Relaxed structures: VMoCo2Si2

One point defect at a time was put into VMoCo2Si2: V-on-Mo antisite; Co-on-V antisite. The perfect cell has 24 atoms. Its lattice was held, and the atoms relaxed.

A neutral V-on-Mo antisite in VMoCo2Si2 (P-4m2), 24-atom cell, relaxed in PBE (VASP):
{"group": "I-4m2", "cell": {"a": 7.751, "c": 10.974}, "sites": [["Co", "8i", 0, 0.2488, 0.8741], ["Co", "8i", 0, 0.2496, 0.3736], ["Mo", "2b", 0, 0, 0.5], ["Mo", "4f", 0, 0.5, 0.5001], ["Si", "2c", 0, 0.5, 0.25], ["Si", "2d", 0, 0.5, 0.75], ["Si", "4e", 0, 0, 0.2479], ["Si", "8g", 0.2479, 0.2479, 0], ["V", "2a", 0, 0, 0], ["V", "8h", 0.2499, 0.2501, 0.75]]}

A neutral Co-on-V antisite in VMoCo2Si2 (P-4m2), 24-atom cell, spin-polarized, relaxed in PBE (VASP):
{"group": "I-4m2", "cell": {"a": 7.751, "c": 10.974}, "sites": [["Co", "2c", 0, 0.5, 0.25], ["Co", "8i", 0, 0.2398, 0.122], ["Co", "8i", 0, 0.2514, 0.6268], ["Mo", "8g", 0.2498, 0.2498, 0], ["Si", "2a", 0, 0, 0], ["Si", "2b", 0, 0, 0.5], ["Si", "4f", 0, 0.5, 0.0059], ["Si", "8h", 0.245, 0.255, 0.25], ["V", "2d", 0, 0.5, 0.75], ["V", "4e", 0, 0, 0.2493]]}
